Relaxed structures: Ba2GeAs2

In Ba2GeAs2, one As atom in 16 (site 2 of 2) was replaced by Si or Sb. All runs used one cell of 40 atoms, in which the atoms and the lattice relaxed.

Si substituting for As (site 2 of 2) in Ba2GeAs2 (P21/c), 1 in 16, spin-polarized, relaxed in r2SCAN:
40
Lattice="6.6742 -0.0106 7.4031 -2.1623 9.7634 7.4073 -2.1359 -9.7607 7.4114" pbc="T T T"
Ba -0.512 1.409 1.891
As 0.68 -3.9 4.907
Si 0.73 0.985 4.937
Ba -1.582 -6.24 5.603
Ba -1.626 3.514 5.62
Ba 2.661 3.299 6.654
Ge 1.051 0.188 7.083
Ge 3.417 -0.244 7.629
Ba 1.883 -3.283 8.171
As -0.344 -5.831 8.649
As -0.414 8.791 8.629
As -0.382 -0.958 8.651
As -0.371 3.931 8.658
Ba -2.669 1.372 9.312
As 3.824 -0.961 9.867
As 3.843 3.904 9.901
Ba 1.593 -8.171 10.346
Ba 1.538 1.582 10.312
Ge 0.016 -5.22 10.939
Ge -0.001 4.571 10.931
Ge 2.367 -4.573 11.29
Ge 2.348 5.172 11.292
Ba 0.811 -1.602 11.887
Ba 0.845 8.148 11.879
As -1.469 -3.93 12.326
As -1.439 0.956 12.365
Ba 5.015 -1.394 12.923
As 2.792 -8.81 13.611
As 2.744 -3.933 13.573
As 2.763 0.958 13.605
As 2.729 5.829 13.565
Ba 0.486 3.284 14.051
Ge -1.066 0.296 14.638
Ge 1.277 -0.3 15.01
Ba -0.262 -3.292 15.588
Ba 3.99 -3.519 16.62
Ba 3.971 6.255 16.611
As 1.669 -0.973 17.275
As 1.704 3.92 17.31
Ba 2.91 -1.386 20.323

Si substituting for As (site 2 of 2) in Ba2GeAs2 (P21/c), 1 in 16, spin-polarized, relaxed in PBEsol:
40
Lattice="6.5734 -0.0058 7.3039 -2.1274 9.5761 7.312 -2.101 -9.564 7.3036" pbc="T T T"
Ba -0.516 1.398 1.842
Si 0.726 0.977 4.807
As 0.65 -3.81 4.871
Ba -1.568 -6.126 5.508
Ba -1.598 3.438 5.531
Ba 2.624 3.244 6.569
Ge 1.011 0.243 6.991
Ge 3.382 -0.279 7.511
Ba 1.854 -3.224 8.065
As -0.333 -5.723 8.484
As -0.36 3.854 8.502
As -0.395 -0.94 8.556
As -0.426 8.618 8.553
Ba -2.629 -3.421 9.101
Ba -2.636 1.367 9.169
As 3.813 3.825 9.745
As 3.763 -0.941 9.781
Ba 1.58 -8.017 10.197
Ba 1.526 1.547 10.167
Ge -0.016 -5.177 10.805
Ge -0.019 4.447 10.797
Ge 2.342 -4.438 11.125
Ge 2.335 5.115 11.137
Ba 0.8 -1.553 11.729
Ba 0.828 8.006 11.733
As -1.405 0.959 12.15
As -1.466 -3.831 12.185
Ba 4.953 -1.373 12.758
As 2.776 -8.616 13.384
As 2.698 -3.839 13.431
As 2.747 0.957 13.387
As 2.69 5.73 13.429
Ba 0.49 3.242 13.861
Ge -1.066 0.342 14.445
Ge 1.283 -0.32 14.8
Ba -0.26 -3.229 15.378
Ba 3.92 6.156 16.408
As 1.701 3.843 17.047
As 1.644 -0.959 17.084
Ba 2.88 -1.358 20.063

Sb substituting for As (site 2 of 2) in Ba2GeAs2 (P21/c), 1 in 16, relaxed in r2SCAN:
40
Lattice="6.6916 -0.0082 7.4435 -2.1471 9.792 7.4321 -2.1306 -9.7936 7.4389" pbc="T T T"
As 0.685 -3.919 4.932
Sb 0.712 1.02 4.904
Ba -1.573 -6.259 5.617
Ba 2.681 3.317 6.711
Ge 1.106 0.271 7.349
Ge 3.451 -0.331 7.636
Ba 1.901 -3.309 8.213
As -0.4 8.82 8.618
As -0.335 -5.859 8.695
As -0.404 -1.012 8.686
As -0.344 3.928 8.706
Ba 6.137 1.386 9.239
Ba -2.647 1.367 9.344
As 3.845 -0.978 9.906
As 3.865 3.924 9.966
Ba 1.627 -8.197 10.364
Ba 1.599 1.597 10.424
Ge 0.025 -5.244 10.991
Ge 0.019 4.583 10.98
Ge 2.378 -4.593 11.339
Ge 2.364 5.199 11.343
Ba 0.831 -1.613 11.928
Ba 0.861 8.167 11.905
As -1.45 -3.921 12.363
As -1.404 0.97 12.409
Ba 5.022 -1.428 12.988
Ba 5.054 3.589 13.095
As 2.783 -8.853 13.636
As 2.759 -3.96 13.628
As 2.733 5.879 13.622
As 2.813 0.971 13.676
Ba 0.515 3.293 14.112
Ge -1.03 0.295 14.678
Ge 1.316 -0.313 15.051
Ba -0.241 -3.294 15.645
Ba 4.009 -3.551 16.694
Ba 4.007 6.276 16.688
As 1.701 -0.977 17.323
As 1.744 3.928 17.389
Ba 2.946 -1.377 20.381

Sb substituting for As (site 2 of 2) in Ba2GeAs2 (P21/c), 1 in 16, relaxed in PBEsol:
40
Lattice="6.5921 -0.0049 7.3469 -2.1104 9.6006 7.3357 -2.0956 -9.597 7.3352" pbc="T T T"
Sb 0.713 1.034 4.794
As 0.655 -3.821 4.894
Ba -1.556 -6.14 5.527
Ba 2.65 3.267 6.631
Ge 1.07 0.319 7.258
Ge 3.42 -0.368 7.515
Ba 1.865 -3.254 8.102
As -0.321 -5.765 8.539
As -0.412 8.64 8.537
As -0.418 -1 8.592
As -0.328 3.833 8.554
Ba 6.033 1.372 9.094
Ba -2.612 1.351 9.207
As 3.784 -0.97 9.812
As 3.835 3.832 9.817
Ba 1.624 -8.047 10.22
Ba 1.587 1.553 10.29
Ge 0 -5.203 10.862
Ge 0.002 4.448 10.851
Ge 2.358 -4.461 11.177
Ge 2.351 5.143 11.186
Ba 0.846 8.025 11.745
Ba 0.817 -1.566 11.767
As -1.445 -3.83 12.225
As -1.368 0.976 12.201
Ba 4.963 -1.396 12.826
Ba 4.967 3.518 12.919
As 2.764 -8.656 13.414
As 2.717 -3.856 13.485
As 2.799 0.973 13.469
As 2.689 5.794 13.486
Ba 0.521 3.249 13.929
Ge -1.025 0.339 14.493
Ge 1.325 -0.349 14.839
Ba -0.24 -3.238 15.435
Ba 3.965 -3.47 16.485
Ba 3.962 6.167 16.483
As 1.68 -0.976 17.133
As 1.749 3.845 17.133
Ba 2.92 -1.348 20.124
